Relaxed structures: Pb7S5SeTe

One point defect at a time was put into Pb7S5SeTe: S vacancy (site 3 of 5); Pb vacancy (site 4 of 7); Cu interstitial. The perfect cell has 42 atoms. Its lattice was held, and the atoms relaxed.

Pb7S5SeTe (Cm), relaxed in r2SCAN:
{"group": "Cm", "cell": {"a": 7.45, "b": 4.301, "c": 24.689, "beta": 95.77}, "sites": [["Pb", "2a", 0.0025, 0, 0.0077], ["Pb", "2a", 0.0683, 0.5, 0.7049], ["Pb", "2a", 0.1401, 0, 0.4203], ["Pb", "2a", 0.215, 0.5, 0.1452], ["Pb", "2a", 0.2902, 0, 0.8708], ["Pb", "2a", 0.356, 0.5, 0.5681], ["Pb", "2a", 0.4276, 0, 0.2828], ["S", "2a", 0.0714, 0, 0.2141], ["S", "2a", 0.1463, 0.5, 0.9389], ["S", "2a", 0.2123, 0, 0.6368], ["S", "2a", 0.2839, 0.5, 0.3517], ["S", "2a", 0.3588, 0, 0.0764], ["Se", "2a", 0.4981, 0, 0.4944], ["Te", "2a", 0.4293, 0.5, 0.7879]]}

Pb7S5SeTe (started in Cm), relaxed in r2SCAN+rVV10:
{"group": "R3m", "cell": {"a": 4.277, "c": 73.228}, "sites": [["Pb", "3a", 0, 0, 0.144], ["Pb", "3a", 0, 0, 0.2849], ["Pb", "3a", 0, 0, 0.4317], ["Pb", "3a", 0, 0, 0.5724], ["Pb", "3a", 0, 0, 0.7097], ["Pb", "3a", 0, 0, 0.8599], ["Pb", "3a", 0, 0, 0.9974], ["S", "3a", 0, 0, 0.2161], ["S", "3a", 0, 0, 0.3537], ["S", "3a", 0, 0, 0.6412], ["S", "3a", 0, 0, 0.7877], ["S", "3a", 0, 0, 0.9286], ["Se", "3a", 0, 0, 0.5019], ["Te", "3a", 0, 0, 0.0707]]}

A neutral S vacancy (site 3 of 5) in Pb7S5SeTe (Cm), 42-atom cell, relaxed in r2SCAN:
41
Lattice="0 7.45 0 -6.4519 3.725 0 -2.1506 1.2417 24.564" pbc="T T T"
Pb -2.139 3.718 0.24
Pb -4.304 7.464 0.239
Pb -6.465 11.17 0.239
S -6.512 6.243 1.901
S -2.098 6.236 1.906
S -4.299 9.874 1.906
Pb -2.152 1.244 3.636
Pb -6.455 8.691 3.636
Pb -4.298 4.965 3.653
S -6.405 3.748 5.313
S -2.207 3.757 5.309
S -4.297 7.398 5.313
Pb -4.305 2.628 7.026
Pb -6.314 6.129 7.041
Pb -2.278 6.139 7.026
S -2.143 1.244 8.625
S -6.451 8.684 8.625
Pb -2.116 3.705 10.263
Pb -4.302 7.485 10.26
Pb -6.483 11.158 10.26
Se -6.473 6.22 12.038
Se -2.127 6.219 12.052
Se -4.299 9.908 12.052
Pb -4.298 4.965 13.908
Pb -6.452 8.693 13.928
Pb -2.152 8.691 13.928
S -6.445 3.724 15.58
S -2.16 3.73 15.576
S -4.297 7.445 15.58
Pb -6.453 6.209 17.311
Pb -2.15 6.21 17.307
Pb -4.303 9.932 17.307
Te -2.15 1.242 19.327
Te -4.303 4.968 19.322
Te -6.452 8.691 19.327
Pb -6.452 3.738 21.409
Pb -2.143 3.72 21.41
Pb -4.313 7.444 21.409
S -6.459 6.212 23.018
S -2.147 6.211 23.078
S -4.302 9.929 23.078

A neutral S vacancy (site 3 of 5) in Pb7S5SeTe (Cm), 42-atom cell, relaxed in PBEsol (doubtful: it relaxed to a cell whose proportions differ from the given one's by over 8%):
41
Lattice="0 7.3563 0 -6.3707 3.6781 0 -2.1236 1.226 24.2631" pbc="T T T"
Pb -2.121 3.677 0.225
Pb -4.248 7.358 0.225
Pb -6.373 11.035 0.225
S -6.382 6.137 1.9
S -2.116 6.132 1.898
S -4.245 9.801 1.898
Pb -2.123 1.227 3.579
Pb -4.246 4.903 3.589
Pb -6.372 8.582 3.579
S -2.117 3.674 5.273
S -4.247 7.367 5.268
S -6.38 11.029 5.268
Pb -4.249 2.502 6.932
Pb -6.325 6.104 6.935
Pb -2.168 6.107 6.932
S -2.12 1.23 8.523
S -6.373 8.577 8.523
Pb -6.342 3.693 10.125
Pb -2.154 3.696 10.123
Pb -4.246 7.324 10.125
Se -6.384 6.138 11.897
Se -2.108 6.137 11.906
Se -4.245 9.792 11.906
Pb -4.249 4.905 13.711
Pb -2.124 1.227 13.753
Pb -6.372 8.582 13.753
S -2.115 3.673 15.395
S -4.247 7.364 15.398
S -6.377 11.03 15.398
Pb -4.248 2.452 17.075
Pb -6.372 6.131 17.074
Pb -2.124 6.131 17.075
Te -4.246 4.903 19.103
Te -6.37 8.583 19.097
Te -2.124 8.582 19.097
Pb -6.369 3.681 21.144
Pb -2.125 3.679 21.145
Pb -4.249 7.353 21.144
S -6.374 6.132 22.788
S -2.119 6.133 22.797
S -4.247 9.803 22.797

A neutral S vacancy (site 3 of 5) in Pb7S5SeTe (Cm), 42-atom cell, relaxed in r2SCAN+rVV10:
41
Lattice="0 7.4088 0 -6.4162 3.7044 0 -2.1387 1.2348 24.4095" pbc="T T T"
Pb -2.134 3.702 0.232
Pb -4.279 7.413 0.231
Pb -6.421 11.112 0.231
S -6.443 6.189 1.907
S -2.117 6.184 1.908
S -4.275 9.854 1.908
Pb -2.139 1.236 3.611
Pb -4.275 4.938 3.617
Pb -6.418 8.643 3.611
S -6.405 3.709 5.296
S -2.155 3.714 5.297
S -4.276 7.397 5.296
Pb -4.28 2.564 6.984
Pb -6.329 6.123 6.991
Pb -2.221 6.129 6.984
S -2.135 1.238 8.575
S -6.417 8.638 8.575
Pb -6.398 3.714 10.182
Pb -2.156 3.714 10.182
Pb -4.277 7.388 10.182
Se -6.433 6.184 11.967
Se -2.121 6.183 11.975
Se -4.276 9.858 11.975
Pb -2.139 1.235 13.83
Pb -4.277 4.939 13.794
Pb -6.417 8.644 13.83
S -2.136 3.703 15.483
S -4.277 7.412 15.486
S -6.419 11.111 15.486
Pb -4.278 2.47 17.184
Pb -6.417 6.175 17.184
Pb -2.139 6.175 17.184
Te -2.139 1.235 19.21
Te -4.278 4.939 19.212
Te -6.416 8.644 19.21
Pb -6.415 3.71 21.269
Pb -2.137 3.703 21.27
Pb -4.282 7.405 21.269
S -6.42 6.176 22.914
S -2.135 6.176 22.936
S -4.278 9.874 22.936

A neutral Pb vacancy (site 4 of 7) in Pb7S5SeTe (Cm), 42-atom cell, relaxed in r2SCAN:
41
Lattice="0 7.45 0 -6.4519 3.725 0 -2.1506 1.2417 24.564" pbc="T T T"
Pb -2.141 3.719 0.173
Pb -4.286 7.444 0.194
Pb -6.439 11.164 0.194
S -6.452 6.209 1.878
S -2.146 6.212 1.876
S -4.302 9.927 1.876
Pb -4.297 4.964 3.603
Pb -6.446 8.691 3.596
Pb -2.147 8.687 3.596
S -6.439 3.736 5.242
S -2.157 3.729 5.248
S -4.304 7.434 5.242
Pb -4.305 2.506 7.014
Pb -6.443 6.203 7.013
Pb -2.172 6.201 7.014
S -4.295 4.963 8.547
S -2.154 1.248 8.645
S -6.459 8.691 8.645
Pb -2.148 3.724 10.441
Pb -4.317 7.467 10.437
Pb -6.475 11.18 10.437
Se -6.504 6.238 12.117
Se -2.103 6.247 12.118
Se -4.311 9.873 12.118
Pb -6.455 8.699 13.919
Pb -2.158 8.69 13.919
S -2.016 3.647 15.674
S -4.297 7.622 15.673
S -6.599 11.085 15.673
Pb -4.301 2.522 17.191
Pb -6.43 6.196 17.188
Pb -2.183 6.189 17.191
Te -2.147 1.24 19.308
Te -6.449 8.689 19.308
Te -4.303 4.968 19.464
Pb -2.132 3.714 21.343
Pb -4.291 7.45 21.343
Pb -6.447 11.166 21.343
S -4.299 2.501 23.079
S -6.437 6.2 23.08
S -2.165 6.198 23.079

A neutral Pb vacancy (site 4 of 7) in Pb7S5SeTe (Cm), 42-atom cell, relaxed in PBEsol (doubtful: it relaxed to a cell whose proportions differ from the given one's by over 8%):
41
Lattice="0 7.3563 0 -6.3707 3.6781 0 -2.1236 1.226 24.2631" pbc="T T T"
Pb -2.119 3.675 0.173
Pb -4.235 7.352 0.192
Pb -6.361 11.026 0.192
S -4.241 2.455 1.859
S -6.373 6.131 1.86
S -2.123 6.124 1.859
Pb -4.242 4.901 3.557
Pb -6.368 8.583 3.552
Pb -2.123 8.58 3.552
S -6.366 3.685 5.19
S -2.124 3.678 5.193
S -4.25 7.348 5.19
Pb -4.252 2.468 6.925
Pb -6.365 6.127 6.926
Pb -2.14 6.127 6.925
S -2.128 1.233 8.542
S -4.242 4.901 8.473
S -6.379 8.582 8.542
Pb -2.126 3.68 10.303
Pb -4.259 7.366 10.294
Pb -6.385 11.04 10.294
Se -6.41 6.153 11.977
Se -2.089 6.162 11.977
Se -4.258 9.762 11.977
Pb -6.373 8.588 13.748
Pb -2.13 8.581 13.748
S -2.002 3.608 15.47
S -4.243 7.508 15.468
S -6.5 10.955 15.468
Pb -4.247 2.5 16.98
Pb -6.335 6.11 16.973
Pb -2.165 6.106 16.98
Te -2.119 1.225 19.068
Te -6.368 8.579 19.068
Te -4.248 4.904 19.201
Pb -2.104 3.667 21.089
Pb -4.238 7.363 21.087
Pb -6.372 11.023 21.087
S -4.243 2.458 22.795
S -6.364 6.126 22.797
S -2.127 6.124 22.795

A neutral Pb vacancy (site 4 of 7) in Pb7S5SeTe (Cm), 42-atom cell, relaxed in r2SCAN+rVV10:
41
Lattice="0 7.4088 0 -6.4162 3.7044 0 -2.1387 1.2348 24.4095" pbc="T T T"
Pb -2.131 3.7 0.172
Pb -4.264 7.404 0.189
Pb -6.405 11.104 0.189
S -6.418 6.175 1.87
S -2.136 6.174 1.869
S -4.276 9.876 1.869
Pb -4.272 4.936 3.58
Pb -6.412 8.644 3.575
Pb -2.136 8.64 3.575
S -6.407 3.714 5.22
S -2.142 3.706 5.225
S -4.281 7.396 5.22
Pb -4.281 2.488 6.973
Pb -6.408 6.169 6.972
Pb -2.156 6.168 6.973
S -4.27 4.935 8.52
S -2.142 1.242 8.598
S -6.424 8.643 8.598
Pb -2.137 3.703 10.379
Pb -4.29 7.423 10.372
Pb -6.435 11.117 10.372
Se -6.448 6.192 12.058
Se -2.108 6.202 12.057
Se -4.287 9.838 12.057
Pb -6.418 8.65 13.827
Pb -2.145 8.642 13.827
S -2.024 3.638 15.559
S -4.274 7.557 15.559
S -6.543 11.036 15.559
Pb -4.278 2.513 17.073
Pb -6.389 6.159 17.068
Pb -2.177 6.153 17.073
Te -2.136 1.234 19.181
Te -6.414 8.641 19.181
Te -4.28 4.941 19.32
Pb -2.119 3.693 21.205
Pb -4.268 7.413 21.203
Pb -6.415 11.102 21.203
S -4.276 2.483 22.932
S -6.405 6.168 22.933
S -2.15 6.166 22.932

A neutral Cu interstitial in Pb7S5SeTe (Cm), 42-atom cell, relaxed in r2SCAN:
43
Lattice="0 7.45 0 -6.4519 3.725 0 -2.1506 1.2417 24.564" pbc="T T T"
Pb -2.124 3.741 0.287
Pb -4.329 7.466 0.284
Pb -6.453 11.144 0.287
S -4.257 2.512 1.888
S -6.455 6.156 1.888
S -2.196 6.235 1.887
Pb -2.149 1.241 3.616
Pb -4.3 4.965 3.616
Pb -6.451 8.691 3.641
S -2.13 3.735 5.258
S -4.325 7.464 5.259
S -6.45 11.152 5.258
Pb -6.451 6.209 6.959
Pb -2.148 6.207 6.962
Pb -4.301 9.932 6.959
S -4.299 4.969 8.629
S -6.454 8.693 8.614
S -2.151 8.689 8.629
Pb -2.152 3.729 10.292
Pb -4.292 7.445 10.292
Pb -6.456 11.174 10.292
Se -4.3 2.482 12.116
Se -6.45 6.208 12.116
Se -2.152 6.209 12.104
Pb -2.15 1.251 13.883
Pb -4.309 4.962 13.883
Pb -6.445 8.688 13.882
S -6.43 3.738 15.606
S -2.15 3.7 15.606
S -4.322 7.462 15.602
Pb -2.154 6.21 17.116
Pb -4.3 2.484 17.256
Pb -6.452 6.207 17.256
Te -4.251 4.995 19.336
Te -2.15 8.634 19.336
Te -6.5 8.72 19.341
Cu -2.151 6.209 20.423
Pb -2.153 3.506 21.503
Pb -6.263 3.836 21.503
Pb -4.491 7.56 21.505
S -2.147 6.206 22.853
S -6.454 6.213 23.178
S -4.307 9.932 23.178

A neutral Cu interstitial in Pb7S5SeTe (Cm), 42-atom cell, relaxed in PBEsol (doubtful: it relaxed to a cell whose proportions differ from the given one's by over 8%):
43
Lattice="0 7.3563 0 -6.3707 3.6781 0 -2.1236 1.226 24.2631" pbc="T T T"
Pb -2.087 3.699 0.277
Pb -4.283 7.377 0.276
Pb -6.37 10.993 0.277
S -4.212 2.474 1.873
S -6.372 6.089 1.873
S -2.16 6.151 1.873
Pb -2.122 1.226 3.57
Pb -4.246 4.903 3.57
Pb -6.37 8.582 3.579
S -2.111 3.685 5.197
S -4.261 7.365 5.197
S -6.37 11.02 5.197
Pb -4.246 2.452 6.867
Pb -6.37 6.129 6.867
Pb -2.124 6.13 6.869
S -4.246 4.905 8.52
S -6.371 8.582 8.512
S -2.124 8.581 8.52
Pb -2.124 3.681 10.157
Pb -4.243 7.354 10.157
Pb -6.373 11.033 10.157
Se -6.369 6.13 11.966
Se -2.125 6.131 11.954
Se -4.246 9.807 11.966
Pb -2.123 1.23 13.714
Pb -4.251 4.902 13.714
Pb -6.369 8.581 13.713
S -6.349 3.691 15.414
S -2.123 3.653 15.414
S -4.267 7.368 15.409
Pb -2.126 6.132 16.915
Pb -4.246 2.452 17.033
Pb -6.37 6.129 17.033
Te -4.201 4.93 19.098
Te -2.123 8.529 19.098
Te -6.416 8.608 19.101
Cu -2.124 6.131 20.193
Pb -2.125 3.457 21.241
Pb -6.18 3.79 21.241
Pb -4.439 7.467 21.243
S -2.121 6.129 22.601
S -6.372 6.134 22.907
S -4.251 9.808 22.907

A neutral Cu interstitial in Pb7S5SeTe (Cm), 42-atom cell, relaxed in r2SCAN+rVV10:
43
Lattice="0 7.4088 0 -6.4162 3.7044 0 -2.1387 1.2348 24.4095" pbc="T T T"
Pb -2.104 3.725 0.282
Pb -4.313 7.43 0.28
Pb -6.417 11.073 0.282
S -4.237 2.496 1.881
S -6.418 6.126 1.881
S -2.18 6.198 1.88
Pb -2.138 1.234 3.592
Pb -4.277 4.938 3.592
Pb -6.416 8.643 3.608
S -2.121 3.713 5.227
S -4.297 7.42 5.228
S -6.415 11.094 5.227
Pb -4.277 2.469 6.911
Pb -6.415 6.174 6.911
Pb -2.138 6.173 6.914
S -4.276 4.941 8.574
S -6.417 8.644 8.561
S -2.139 8.641 8.574
Pb -2.139 3.708 10.223
Pb -4.271 7.405 10.223
Pb -6.419 11.112 10.223
Se -4.277 2.468 12.038
Se -6.415 6.174 12.038
Se -2.14 6.175 12.027
Pb -2.138 1.242 13.794
Pb -4.283 4.935 13.794
Pb -6.412 8.641 13.793
S -6.394 3.717 15.507
S -2.138 3.679 15.507
S -4.298 7.42 15.502
Pb -2.142 6.176 17.009
Pb -4.276 2.47 17.143
Pb -6.416 6.173 17.143
Te -4.23 4.965 19.213
Te -2.138 8.589 19.213
Te -6.462 8.67 19.218
Cu -2.139 6.174 20.306
Pb -2.141 3.482 21.368
Pb -6.225 3.818 21.368
Pb -4.47 7.52 21.37
S -2.135 6.172 22.733
S -6.418 6.179 23.039
S -4.282 9.878 23.039
